Relaxed structures: Pb4SSe2Te

In Pb4SSe2Te, every Pb atom was replaced by Ge or Sn. Each began in the structure of Pb4SSe2Te, and the atoms and the lattice relaxed within its symmetry.

Pb4SSe2Te (Pmmm), relaxed in LDA (CP2K):
{"group": "Pmmm", "cell": {"a": 4.257, "b": 6.081, "c": 8.531}, "sites": [["Pb", "1a", 0, 0, 0], ["Pb", "1c", 0, 0, 0.5], ["Pb", "2t", 0.5, 0.5, 0.2705], ["S", "1g", 0, 0.5, 0.5], ["Se", "2s", 0.5, 0, 0.2512], ["Te", "1e", 0, 0.5, 0]]}

Sn4SSe2Te (Pmmm), unstable to distortion according to a learned potential, relaxed in LDA (CP2K):
{"group": "Pmmm", "cell": {"a": 4.186, "b": 5.974, "c": 8.354}, "sites": [["S", "1g", 0, 0.5, 0.5], ["Se", "2s", 0.5, 0, 0.2508], ["Sn", "1a", 0, 0, 0], ["Sn", "1c", 0, 0, 0.5], ["Sn", "2t", 0.5, 0.5, 0.271], ["Te", "1e", 0, 0.5, 0]]}

Sn4SSe2Te (Pmmm), held on the lattice of Pb4SSe2Te, relaxed in PBEsol (VASP):
{"group": "Pmmm", "cell": {"a": 4.322, "b": 6.178, "c": 8.673}, "sites": [["S", "1g", 0, 0.5, 0.5], ["Se", "2s", 0.5, 0, 0.2517], ["Sn", "1a", 0, 0, 0], ["Sn", "1c", 0, 0, 0.5], ["Sn", "2t", 0.5, 0.5, 0.2712], ["Te", "1e", 0, 0.5, 0]]}
